Computed properties of Pb2Si3 (C2/m)

This crystal was built from Sn2Si3 (C2/m; itself made from Si by substitution) by replacing Sn by Pb.

We optimised the atoms and lattice with plane-wave r2SCAN in VASP, keeping the symmetry. For comparison we relaxed it with the machine-learned potential PET-OMat-S.

Computing times, on virtual CPUs of a shared Intel Xeon server
Method | k-points | One run
r2SCAN (VASP) | 8×6×8 | not given
r2SCAN (GPAW) | 8×6×8 | 17 min on 8 CPUs
TPSS (VASP) | 8×6×8 | not given
PET-OMat-S | n/a | under 1 s on 1 CPU
One run is the wall time to compute the 10-atom cell from scratch, at fixed geometry with those k-points, plus any analysis of its bands, orbitals and charges, which differs between methods.

The density of states is a broadened average over interpolated bands, and can be 20% or more from the value at the Fermi level itself.

The crystal is monoclinic (C2/m). Its primitive cell in extended XYZ format, in Å:
10
Lattice="0 -4.247 0 -6.0751 0 0.0078 -2.9639 2.1235 -10.4595" pbc="T T T"
Si -5.544 -2.124 -3.114
Si -6.945 -2.124 -5.027
Si -2.094 0 -5.424
Si -3.495 0 -7.338
Si -8.462 0 -9.421
Si -0.577 -2.124 -1.03
Pb -3.957 0 -3.472
Pb -5.082 -2.124 -6.98
Pb -6.878 -2.124 -9.293
Pb -2.161 0 -1.159

At 0 K, PET-OMat-S finds no imaginary vibration in a supercell of 80 atoms. In r2SCAN it is unstable against its elements.

Property | r2SCAN | PET-OMat-S
Formation energy (eV/atom) | 0.301 | 0.339
Volume per atom (Å³) | 27.00 | 27.71
Bulk modulus (GPa) | n/a | 49
Density of states at E_F (states/eV per atom) | 0.07 | n/a

It has no band gap in r2SCAN.